Relaxed structures: SnSiO4

In SnSiO4, every Sn atom was replaced by Ge or Pb. Each began in the structure of SnSiO4, and the atoms and the lattice relaxed within its symmetry.

SnSiO4 (P2221), relaxed in MS1 (VASP):
{"group": "P222_1", "cell": {"a": 5.282, "b": 8.268, "c": 4.99}, "sites": [["O", "2a", 0.1619, 0, 0.5], ["O", "2b", 0.3917, 0.5, 0.5], ["O", "4e", 0.273, 0.2862, 0.1207], ["Si", "2d", 0.5, 0.3933, 0.25], ["Sn", "2c", 0, 0.1495, 0.25]]}

SnSiO4 (P2221), relaxed in HSE12 (VASP):
{"group": "P222_1", "cell": {"a": 5.307, "b": 8.206, "c": 5.056}, "sites": [["O", "2a", 0.1458, 0, 0.5], ["O", "2b", 0.402, 0.5, 0.5], ["O", "4e", 0.2712, 0.2849, 0.135], ["Si", "2d", 0.5, 0.3933, 0.25], ["Sn", "2c", 0, 0.1486, 0.25]]}

GeSiO4 (P2221), relaxed in MS1 (VASP):
{"group": "P222_1", "cell": {"a": 4.99, "b": 7.532, "c": 4.952}, "sites": [["Ge", "2c", 0, 0.1324, 0.25], ["O", "2a", 0.1406, 0, 0.5], ["O", "2b", 0.3893, 0.5, 0.5], ["O", "4e", 0.258, 0.2627, 0.126], ["Si", "2d", 0.5, 0.3816, 0.25]]}

GeSiO4 (P2221), relaxed in HSE12 (VASP):
{"group": "P222_1", "cell": {"a": 5.039, "b": 7.517, "c": 5.001}, "sites": [["Ge", "2c", 0, 0.1327, 0.25], ["O", "2a", 0.1274, 0, 0.5], ["O", "2b", 0.3993, 0.5, 0.5], ["O", "4e", 0.2579, 0.2628, 0.1379], ["Si", "2d", 0.5, 0.3819, 0.25]]}

PbSiO4 (P2221), unstable to distortion according to a learned potential, relaxed in MS1 (VASP):
{"group": "P222_1", "cell": {"a": 5.222, "b": 8.676, "c": 4.839}, "sites": [["O", "2a", 0.1993, 0, 0.5], ["O", "2b", 0.3779, 0.5, 0.5], ["O", "4e", 0.2801, 0.296, 0.0936], ["Pb", "2c", 0, 0.1536, 0.25], ["Si", "2d", 0.5, 0.3971, 0.25]]}

PbSiO4 (P2221), unstable to distortion according to a learned potential, relaxed in HSE12 (VASP):
{"group": "P222_1", "cell": {"a": 5.275, "b": 8.557, "c": 4.901}, "sites": [["O", "2a", 0.1789, 0, 0.5], ["O", "2b", 0.3872, 0.5, 0.5], ["O", "4e", 0.2779, 0.2936, 0.11], ["Pb", "2c", 0, 0.1537, 0.25], ["Si", "2d", 0.5, 0.3966, 0.25]]}

GeSiO4 (P2221), held on the lattice of SnSiO4, relaxed in MS1 (VASP):
{"group": "P222_1", "cell": {"a": 5.282, "b": 8.269, "c": 4.99}, "sites": [["Ge", "2c", 0, 0.1354, 0.25], ["O", "2a", 0.0941, 0, 0.5], ["O", "2b", 0.4428, 0.5, 0.5], ["O", "4e", 0.2562, 0.2633, 0.1844], ["Si", "2d", 0.5, 0.3793, 0.25]]}

GeSiO4 (P2221), held on the lattice of SnSiO4, relaxed in HSE12 (VASP):
{"group": "P222_1", "cell": {"a": 5.306, "b": 8.207, "c": 5.055}, "sites": [["Ge", "2c", 0, 0.1355, 0.25], ["O", "2a", 0.0766, 0, 0.5], ["O", "2b", 0.4557, 0.5, 0.5], ["O", "4e", 0.2566, 0.2634, 0.1984], ["Si", "2d", 0.5, 0.3799, 0.25]]}
